Relaxed structures: Ti2WMoSi4

The amount of Sb in Ti2WMoSi4 was varied, by putting it in place of one Si atom (next to 2 Mo, 6 Si, 3 Ti and 1 W) in cells of 32, 16 and 8 atoms. In each cell the atoms and the lattice relaxed.

Ti2WMoSi4 (Pmm2), relaxed in r2SCAN (VASP):
{"group": "Pmm2", "cell": {"a": 3.116, "b": 7.851, "c": 4.785}, "sites": [["Mo", "1d", 0.5, 0.5, 0.478], ["Si", "2g", 0, 0.2564, 0.6211], ["Si", "2h", 0.5, 0.2445, 0.1208], ["Ti", "1b", 0, 0.5, 0.9847], ["Ti", "1c", 0.5, 0, 0.4827], ["W", "1a", 0, 0, 0.9769]]}

Ti2WMoSi4 (Pmm2), relaxed in PBE (VASP):
{"group": "Pmm2", "cell": {"a": 3.116, "b": 7.89, "c": 4.819}, "sites": [["Mo", "1d", 0.5, 0.5, 0.477], ["Si", "2g", 0, 0.2562, 0.6219], ["Si", "2h", 0.5, 0.2451, 0.1223], ["Ti", "1b", 0, 0.5, 0.9832], ["Ti", "1c", 0.5, 0, 0.4815], ["W", "1a", 0, 0, 0.9759]]}

Sb substituting for Si (next to 2 Mo, 6 Si, 3 Ti and 1 W) in Ti2WMoSi4 (Pmm2), 6.25% Sb, relaxed in r2SCAN (VASP):
32
Lattice="-6.3028 -0.0059 -4.894 6.3028 -0.0059 -4.894 0 -7.7588 -0.0098" pbc="T T T"
Ti -1.591 -7.663 -7.502
Ti 1.591 -7.663 -7.502
Mo -1.6 -4.003 -7.521
Mo 1.6 -4.003 -7.521
Si -3.127 -1.995 -6.987
Si 3.127 -1.995 -6.987
Si 0 -5.784 -6.72
Sb 0 -2.002 -6.682
Si -3.135 -5.771 -6.613
Si 3.135 -5.771 -6.613
W -3.117 -0.156 -5.055
W 3.117 -0.156 -5.055
Ti -3.109 -3.723 -5.029
Ti 3.109 -3.723 -5.029
W 0 -7.646 -4.909
Ti 0 -4.003 -4.872
Si -4.594 -5.866 -4.46
Si 4.594 -5.866 -4.46
Si -1.737 -5.87 -4.312
Si 1.737 -5.87 -4.312
Si -4.76 -1.906 -4.321
Si 4.76 -1.906 -4.321
Si -1.462 -1.898 -4.12
Si 1.462 -1.898 -4.12
Ti -1.568 -7.703 -2.498
Ti 1.568 -7.703 -2.498
Mo -1.572 -3.934 -2.537
Mo 1.572 -3.934 -2.537
Si 0 -5.775 -1.814
Si 0 -2.006 -1.773
W 0 -7.732 -0.103
Ti 0 -3.913 -0.055

Sb substituting for Si (next to 2 Mo, 6 Si, 3 Ti and 1 W) in Ti2WMoSi4 (Pmm2), 6.25% Sb, relaxed in PBE (VASP):
32
Lattice="-6.2707 -0.0035 -4.9123 6.2707 -0.0035 -4.9123 0 -7.855 -0.0058" pbc="T T T"
Ti -1.594 -7.777 -7.526
Ti 1.594 -7.777 -7.526
Mo -1.598 -4.029 -7.546
Mo 1.598 -4.029 -7.546
Si -3.123 -2.02 -6.912
Si 3.123 -2.02 -6.912
Si 0 -5.853 -6.749
Si -3.135 -5.843 -6.674
Si 3.135 -5.843 -6.674
Sb 0 -2.014 -6.732
W -3.104 -0.099 -5.072
W 3.104 -0.099 -5.072
Ti -3.099 -3.831 -5.041
Ti 3.099 -3.831 -5.041
W 0 -7.757 -4.945
Ti 0 -4.023 -4.919
Si -4.618 -5.936 -4.426
Si 4.618 -5.936 -4.426
Si -4.697 -1.929 -4.35
Si 4.697 -1.929 -4.35
Si -1.679 -5.935 -4.301
Si 1.679 -5.935 -4.301
Si -1.498 -1.922 -4.16
Si 1.498 -1.922 -4.16
Mo -1.562 -3.962 -2.556
Mo 1.562 -3.962 -2.556
Ti -1.56 -7.816 -2.52
Ti 1.56 -7.816 -2.52
Si 0 -5.843 -1.82
Si 0 -2.022 -1.799
W 0 -7.844 -0.115
Ti 0 -3.939 -0.073

Sb substituting for Si (next to 2 Mo, 6 Si, 3 Ti and 1 W) in Ti2WMoSi4 (Pmm2), 12.5% Sb, relaxed in r2SCAN (VASP):
16
Lattice="-3.1686 -0.0005 -5.0225 3.1686 -0.0005 -5.0225 0 -7.6854 -0.0017" pbc="T T T"
Si 0 -5.726 -6.905
Sb 0 -1.98 -6.934
W 0 -7.554 -5.123
Ti 0 -3.978 -5.064
Si -1.766 -5.818 -4.507
Si 1.766 -5.818 -4.507
Si -1.428 -1.871 -4.297
Si 1.428 -1.871 -4.297
Mo -1.554 -3.982 -2.682
Mo 1.554 -3.982 -2.682
Ti -1.528 -7.549 -2.637
Ti 1.528 -7.549 -2.637
Si 0 -1.983 -2.027
Si 0 -5.677 -1.668
Ti 0 -3.616 -0.096
W 0 -0.221 -0.147

Sb substituting for Si (next to 2 Mo, 6 Si, 3 Ti and 1 W) in Ti2WMoSi4 (Pmm2), 12.5% Sb, relaxed in PBE (VASP):
16
Lattice="-3.1556 -0.0022 -5.0558 3.1556 -0.0022 -5.0558 0 -7.751 -0.0044" pbc="T T T"
Si 0 -5.779 -6.958
Sb 0 -1.993 -6.968
W 0 -7.616 -5.161
Ti 0 -4.012 -5.116
Si -1.747 -5.862 -4.518
Si 1.747 -5.862 -4.518
Si -1.431 -1.895 -4.335
Si 1.431 -1.895 -4.335
Ti -1.525 -7.628 -2.664
Ti 1.525 -7.628 -2.664
Mo -1.547 -4.004 -2.7
Mo 1.547 -4.004 -2.7
Si 0 -1.996 -2.02
Si 0 -5.735 -1.698
Ti 0 -3.672 -0.106
W 0 -0.205 -0.145

Sb substituting for Si (next to 2 Mo, 6 Si, 3 Ti and 1 W) in Ti2WMoSi4 (Pmm2), 25% Sb, relaxed in r2SCAN (VASP):
8
Lattice="-3.2476 0 0 0 -0.0018 -5.1527 0 -7.6413 -0.0038" pbc="T T T"
Si -1.624 -5.795 -4.664
Si -1.624 -1.841 -4.445
Mo -1.624 -4.071 -2.789
Ti -1.624 -7.42 -2.736
Sb 0 -1.981 -2.06
Si 0 -5.668 -1.716
W 0 -0.051 -0.092
Ti 0 -3.744 -0.03

Sb substituting for Si (next to 2 Mo, 6 Si, 3 Ti and 1 W) in Ti2WMoSi4 (Pmm2), 25% Sb, relaxed in PBE (VASP):
8
Lattice="-3.2318 0 0 0 -0.0049 -5.1925 0 -7.7016 -0.0084" pbc="T T T"
Si -1.616 -5.837 -4.675
Si -1.616 -1.864 -4.488
Ti -1.616 -7.496 -2.763
Mo -1.616 -4.088 -2.812
Sb 0 -1.992 -2.06
Si 0 -5.718 -1.754
W 0 -0.037 -0.094
Ti 0 -3.792 -0.049
